Orthorhombic Hf3VCo2Ge3 from first principles

Hf3VCo2Ge3 was built from Ti3WCo2Ge3 (Amm2; itself made from TiCoGe by substitution) by replacing Ti by Hf, then replacing W by V.

Structure relaxed by r2SCAN in our DFT code. Relaxed separately: the hybrid HSE12s+SOC (our DFT code), PBEsol (our DFT code) and the machine-learned potential SevenNet-0.

Computing times, on virtual CPUs of a shared AMD EPYC server
Method | k-points | One run
r2SCAN (our DFT code) | 9×6×6 | 2.2 min on 1 CPU
PBEsol (our DFT code) | 9×6×6 | 93 s on 1 CPU
rSCAN (VASP) | 9×6×6 | not given
HSE12s+SOC (our DFT code) | 9×6×6 | 16 min on 16 CPUs
SevenNet-0 | n/a | under 1 s on 1 CPU
One run is the wall time to compute the 9-atom cell from scratch, at fixed geometry with those k-points, plus any analysis of its bands, orbitals and charges, which differs between methods.

The properties listed below are for a state with no moment on Co. HSE12s+SOC tends to make a metal's bands too wide and its moments too large, so a GGA is often nearer to measurement. HSE12s is a refit of the screened hybrid HSE06, with more exact exchange of half the range. The density of states is a broadened average over interpolated bands, and can be 20% or more from the value at the Fermi level itself.

The crystal is orthorhombic (Amm2). Its primitive cell in extended XYZ format, in Å:
9
Lattice="3.6779 0 0 0 5.6129 3.3607 0 -5.6129 3.3607" pbc="T T T"
Hf 1.839 0 3.957
Hf 1.839 2.315 1.445
Hf 1.839 -2.315 1.445
Co 0 -1.367 5.881
Co 0 1.367 5.881
Ge 0 -1.906 3.388
Ge 0 1.906 3.388
Ge 1.839 0 6.621
V 0 0 1.599

Property | r2SCAN | HSE12s+SOC | PBEsol | SevenNet-0
Formation energy (eV/atom) | −0.573 | n/a | −0.656 | −0.635
Volume per atom (Å³) | 15.42 | 15.94 | 15.15 | 15.74
Bulk modulus (GPa) | 175 | n/a | 178 | 164
Density of states at E_F (states/eV per atom) | 0.73 | 0.30 | 0.80 | n/a
Shear modulus (GPa) | 83 | n/a | 82 | 42
Debye temperature from elasticity (K) | 366 | n/a | 364 | 266
Highest phonon at Γ (cm⁻¹) | n/a | n/a | 313 | 267

It has no band gap in r2SCAN, and the states at the Fermi level are mainly Co d, V d and Hf d. It has none in HSE12s+SOC either.

At 0 K, PBEsol finds no imaginary vibration at the zone centre.